Cubic Nb2MoIr from first principles

Nb2MoIr was built from Nb2MoRu (Fm-3m) by replacing Ru by Ir.

r2SCAN: meta-GGA DFT (our DFT code), gave the structure
PBEsol: plane-wave DFT (our DFT code), relaxed for itself

Computing times, on virtual CPUs of a shared AMD EPYC server
Method | k-points | One run
r2SCAN (our DFT code) | 11×11×11 | 14 s on 1 CPU
PBEsol (our DFT code) | 11×11×11 | 13 s on 1 CPU
MVS (VASP) | 11×11×11 | not given
MS2 (VASP) | 11×11×11 | not given
HSE06 (our DFT code) | 9×9×9 | 39 s on 4 CPUs
PBEsol+DMFT (w2dynamics) | 16×16×16 | not given
One run is the wall time to compute the 4-atom cell from scratch, at fixed geometry with those k-points, plus any analysis of its bands, orbitals and charges, which differs between methods. DMFT's k-points and times are for primitive cells, which can have fewer atoms, and one run covers its bands and all the iterations of its loop.

The plasma energy is the unscreened one, from the bands' slopes on the Fermi surface, which was sampled on a fine grid of its own, and not on the k-mesh. It is not the plasmon's energy, which is shifted by transitions between bands. Among metals that have been measured, Drude fits to optical data mostly come within 10% of such values for simple and noble metals. They are up to about 40% lower for transition metals and their compounds, and lower still for strongly correlated ones. Spin-orbit coupling can matter with Ir: in tests on metals with 5d elements, it lowered the plasma energy by 5% typically and 17% at most. The resistivity is only the part that phonons cause in a perfect, ordered crystal, by the Boltzmann equation with harmonic phonons and no thermal expansion. In tests, half of 74 compounds measured 1.1 to 2 times r2SCAN's value, or 1.2 to 2.1 times PBEsol's, in part from their defects. A quarter measured more, carbides often several times as much, and a few about a third less than was computed. Spin-orbit coupling is left out, and can matter with Ir: in tests with Ta, W, Re, Ir and Pt, leaving it out put the resistivity 4 to 36% low. With a mean free path under about 3 nm a real metal's resistivity begins to saturate. That is left out, and may be why PBEsol puts titanium's and vanadium's about 25% high. Vanadium's is 60% high in r2SCAN, which makes its coupling too strong.

The crystal is cubic (Fm-3m). Its primitive cell in extended XYZ format, in Å:
4
Lattice="0 3.1963 3.1963 3.1963 0 3.1963 3.1963 3.1963 0" pbc="T T T"
Nb 1.598 1.598 1.598
Nb 4.794 4.794 4.794
Mo 0 0 0
Ir 3.196 3.196 3.196

Formation energy (eV/atom): r2SCAN gives −0.336, PBEsol gives −0.283
Volume per atom (Å³): r2SCAN gives 16.33, PBEsol gives 16.01
Resistivity from phonons at 300 K (mean over directions), in μΩ cm: r2SCAN gives 56.4, PBEsol gives 55.4
Drude plasma energy (mean over directions), in eV: r2SCAN gives 5.25, PBEsol gives 5.45

It has no band gap in r2SCAN, and the states at the Fermi level are mainly Nb d and Ir d. It has none in HSE06 either. Dynamical mean-field theory (PBEsol+DMFT in w2dynamics; U = 3.2 eV and J = 0.53 eV on Mo d; U = 3 eV and J = 0.48 eV on Nb d) describes the paramagnet at 600 K. Such results depend on U and J. The paramagnet is a Fermi liquid. It has a mass enhancement of 1.1 and no large unscreened d moment.

At 0 K, r2SCAN finds no imaginary vibration in a supercell of 500 atoms.